Relaxed structures from a DFT study of interstitial B in MoS2 (P63/mmc)

They can include metastable forms and reference structures, such as a clean host or a free molecule. Learned potentials proposed many of the starting structures, and made any amorphous part.

A periodic cell (BMo18S36, charge -1, net moment 2 μB), relaxed in DD-RSH-CAM:
55
Lattice="9.5196 0 0 4.7598 8.2442 0 0 0 12.4361" pbc="T T T"
S 1.593 0.904 1.472
S 4.759 0.9 1.479
S 7.925 0.903 1.476
S 3.18 3.661 1.482
S 6.337 3.658 1.483
S 9.519 3.664 1.473
S 4.756 6.396 1.483
S 7.936 6.406 1.478
S 11.099 6.407 1.481
Mo 3.18 1.825 3.005
Mo 6.334 1.824 3.008
Mo 9.517 1.821 2.999
Mo 4.757 4.57 3.026
Mo 7.924 4.577 3.004
Mo 11.11 4.577 3.006
Mo 6.347 7.307 3.004
Mo 9.515 7.317 3.026
Mo 12.687 7.308 3.01
S 1.612 0.89 4.502
S 7.912 0.896 4.514
S 9.517 3.688 4.505
S 4.758 0.91 4.558
S 3.17 3.655 4.559
S 6.348 3.653 4.559
S 4.759 6.406 4.559
S 7.927 6.401 4.556
S 11.106 6.402 4.559
S 9.56 1.851 6.622
S 3.142 1.826 7.917
S 6.381 1.825 7.921
S 4.76 4.587 7.893
S 7.956 4.566 7.919
S 11.08 4.566 7.918
S 9.519 7.334 7.902
S 6.341 7.364 7.919
S 12.7 7.37 7.92
B 9.497 1.827 8.282
Mo 4.762 0.926 9.441
Mo 3.175 3.672 9.429
Mo 6.35 3.67 9.433
Mo 4.761 6.423 9.433
Mo 7.932 6.419 9.443
Mo 11.111 6.42 9.441
Mo 1.597 0.915 9.512
Mo 7.925 0.918 9.52
Mo 9.519 3.685 9.512
S 9.521 1.839 11.04
S 3.196 1.854 10.989
S 6.32 1.854 10.994
S 4.761 4.586 10.956
S 7.906 4.597 10.991
S 11.133 4.596 10.989
S 6.344 7.305 10.992
S 9.521 7.335 10.962
S 12.695 7.303 10.995

A periodic cell (BMo18S36, net moment 1 μB), relaxed in HSE06:
55
Lattice="9.5196 0 0 4.7598 8.2442 0 0 0 12.4361" pbc="T T T"
S 1.008 1.256 0.722
S 7.868 0.889 1.643
S 9.511 3.747 1.633
S 4.731 0.912 1.694
S 3.192 3.623 1.696
S 6.336 3.672 1.665
S 4.806 6.423 1.691
S 7.924 6.436 1.682
S 11.105 6.416 1.656
B 1.903 0.734 2.022
Mo 9.549 1.815 3.075
Mo 6.342 1.825 3.196
Mo 4.76 4.579 3.219
Mo 7.933 4.575 3.201
Mo 11.114 4.573 3.181
Mo 9.527 7.312 3.221
Mo 12.697 7.314 3.18
Mo 3.233 1.82 3.306
Mo 6.391 7.267 3.298
S 1.569 0.922 4.741
S 7.988 0.929 4.672
S 9.537 3.616 4.673
S 6.359 3.658 4.734
S 11.128 6.4 4.725
S 4.824 0.89 4.783
S 3.171 3.701 4.768
S 4.73 6.404 4.766
S 7.986 6.369 4.786
S 3.179 1.827 7.726
S 6.33 1.832 7.711
S 9.516 1.832 7.691
S 4.768 4.575 7.733
S 7.922 4.592 7.711
S 11.129 4.583 7.714
S 6.35 7.324 7.726
S 9.528 7.32 7.732
S 12.697 7.302 7.713
Mo 1.586 0.925 9.245
Mo 7.92 0.909 9.215
Mo 9.52 3.688 9.215
Mo 4.767 0.912 9.259
Mo 3.184 3.664 9.262
Mo 6.357 3.663 9.258
Mo 4.771 6.414 9.262
Mo 7.94 6.418 9.26
Mo 11.12 6.408 9.26
S 9.462 1.862 10.687
S 3.172 1.823 10.79
S 6.355 1.819 10.785
S 4.769 4.572 10.798
S 7.945 4.577 10.785
S 11.103 4.566 10.787
S 6.348 7.333 10.792
S 9.529 7.319 10.798
S 12.698 7.331 10.787

A periodic cell (BMo18S36, net moment 1 μB), relaxed in DD-RSH-CAM:
55
Lattice="9.5196 0 0 4.7598 8.2442 0 0 0 12.4361" pbc="T T T"
S 1.007 1.257 0.718
S 7.868 0.889 1.644
S 9.511 3.747 1.633
S 4.731 0.912 1.695
S 3.192 3.622 1.698
S 6.336 3.673 1.667
S 4.807 6.423 1.693
S 7.924 6.436 1.683
S 11.105 6.416 1.657
B 1.903 0.734 2.02
Mo 9.548 1.816 3.076
Mo 6.342 1.826 3.197
Mo 4.76 4.58 3.221
Mo 7.933 4.575 3.202
Mo 11.114 4.573 3.182
Mo 9.527 7.311 3.222
Mo 12.697 7.314 3.18
Mo 3.233 1.819 3.308
Mo 6.391 7.266 3.3
S 1.568 0.922 4.741
S 7.989 0.929 4.672
S 9.537 3.615 4.673
S 6.358 3.658 4.735
S 11.128 6.4 4.725
S 4.825 0.889 4.783
S 3.17 3.701 4.769
S 4.729 6.405 4.768
S 7.987 6.369 4.787
S 3.179 1.827 7.726
S 6.329 1.832 7.71
S 9.516 1.832 7.69
S 4.768 4.575 7.732
S 7.922 4.592 7.711
S 11.129 4.582 7.714
S 6.35 7.324 7.725
S 9.528 7.32 7.732
S 12.697 7.302 7.713
Mo 1.586 0.925 9.244
Mo 7.92 0.909 9.214
Mo 9.52 3.688 9.214
Mo 4.767 0.912 9.259
Mo 3.184 3.664 9.262
Mo 6.357 3.663 9.258
Mo 4.771 6.414 9.261
Mo 7.94 6.418 9.26
Mo 11.12 6.408 9.259
S 9.462 1.862 10.685
S 3.172 1.823 10.789
S 6.355 1.818 10.784
S 4.769 4.572 10.797
S 7.944 4.577 10.784
S 11.103 4.566 10.786
S 6.348 7.333 10.791
S 9.529 7.318 10.797
S 12.698 7.33 10.786

A periodic cell (BMo18S36, atomic moments summing to 0.8 μB), relaxed in r2SCAN+rVV10:
55
Lattice="9.5196 0 0 4.7598 8.2442 0 0 0 12.4361" pbc="T T T"
S 1.021 1.252 0.695
S 7.871 0.893 1.621
S 6.336 3.673 1.641
S 9.511 3.743 1.611
S 11.106 6.417 1.633
S 4.73 0.914 1.671
S 3.191 3.625 1.673
S 4.806 6.425 1.669
S 7.922 6.437 1.66
B 1.903 0.734 2.02
Mo 9.555 1.813 3.078
Mo 6.343 1.828 3.193
Mo 4.759 4.581 3.216
Mo 7.933 4.575 3.198
Mo 11.115 4.574 3.178
Mo 9.526 7.314 3.217
Mo 12.698 7.316 3.176
Mo 3.233 1.822 3.307
Mo 6.389 7.268 3.3
S 7.988 0.929 4.689
S 9.539 3.617 4.691
S 11.127 6.401 4.739
S 1.573 0.921 4.767
S 4.824 0.891 4.799
S 3.171 3.702 4.785
S 6.359 3.659 4.75
S 4.729 6.404 4.784
S 7.986 6.369 4.803
S 3.179 1.827 7.709
S 6.329 1.832 7.694
S 9.515 1.831 7.67
S 4.767 4.574 7.718
S 7.921 4.591 7.695
S 11.129 4.582 7.698
S 6.349 7.323 7.709
S 9.528 7.319 7.717
S 12.696 7.301 7.697
Mo 1.585 0.923 9.244
Mo 7.917 0.907 9.215
Mo 9.518 3.688 9.215
Mo 4.766 0.911 9.262
Mo 3.183 3.662 9.266
Mo 6.356 3.662 9.262
Mo 4.77 6.413 9.265
Mo 7.939 6.416 9.263
Mo 11.119 6.406 9.265
S 9.457 1.864 10.697
S 3.172 1.822 10.811
S 6.354 1.817 10.809
S 4.768 4.572 10.822
S 7.944 4.578 10.808
S 11.103 4.564 10.811
S 6.348 7.332 10.813
S 9.528 7.318 10.822
S 12.698 7.33 10.811

A periodic cell (BMo18S36, charge +2, atomic moments summing to 0.9 μB), relaxed in r2SCAN+rVV10:
55
Lattice="9.5196 0 0 4.7598 8.2442 0 0 0 12.4361" pbc="T T T"
B 12.697 7.331 0.748
S 7.929 0.901 1.396
S 4.74 6.418 1.398
S 11.129 6.425 1.404
S 1.608 0.928 1.482
S 4.738 0.93 1.478
S 3.174 3.639 1.478
S 6.34 3.663 1.502
S 9.53 3.664 1.508
S 7.935 6.424 1.508
Mo 3.169 1.829 3.05
Mo 6.319 1.808 3.046
Mo 9.538 1.811 3.04
Mo 4.724 4.566 3.048
Mo 7.929 4.577 3.048
Mo 11.138 4.565 3.047
Mo 6.337 7.354 3.041
Mo 9.524 7.361 3.045
Mo 12.697 7.336 3.121
S 1.579 0.913 4.616
S 4.761 0.917 4.62
S 7.933 0.935 4.617
S 3.175 3.662 4.622
S 6.331 3.656 4.6
S 9.533 3.659 4.599
S 4.772 6.405 4.618
S 7.935 6.425 4.598
S 11.101 6.409 4.617
S 3.173 1.831 7.818
S 6.355 1.829 7.828
S 9.509 1.826 7.827
S 4.761 4.587 7.828
S 7.931 4.578 7.819
S 11.105 4.587 7.828
S 6.336 7.32 7.828
S 9.528 7.321 7.828
S 12.691 7.326 7.862
Mo 1.588 0.917 9.375
Mo 4.764 0.918 9.376
Mo 7.934 0.928 9.403
Mo 3.176 3.667 9.377
Mo 6.351 3.668 9.381
Mo 9.521 3.667 9.379
Mo 4.77 6.408 9.404
Mo 7.936 6.413 9.38
Mo 11.101 6.409 9.404
S 3.173 1.83 10.925
S 6.332 1.841 10.941
S 9.532 1.841 10.938
S 4.761 4.561 10.94
S 7.933 4.579 10.934
S 11.103 4.561 10.937
S 6.361 7.332 10.937
S 9.503 7.332 10.937
S 12.693 7.328 10.972
